Relaxed structures: HfTi3

In HfTi3, every Ti atom was replaced by V, Mn, Zr or Nb. Each began in the structure of HfTi3, and the atoms and the lattice relaxed within its symmetry.

HfV3 (P4/mmm), relaxed in PBE (Quantum ESPRESSO):
{"group": "P4/mmm", "cell": {"a": 3.115, "c": 6.468}, "sites": [["Hf", "1d", 0.5, 0.5, 0.5], ["V", "1c", 0.5, 0.5, 0], ["V", "2g", 0, 0, 0.2095]]}

HfV3 (Pmmm), held on the lattice of HfTi3, relaxed in PBE (Quantum ESPRESSO):
{"group": "Pmmm", "cell": {"a": 3.015, "b": 4.088, "c": 6.074}, "sites": [["Hf", "1h", 0.5, 0.5, 0.5], ["V", "1f", 0.5, 0.5, 0], ["V", "2q", 0, 0, 0.1896]]}
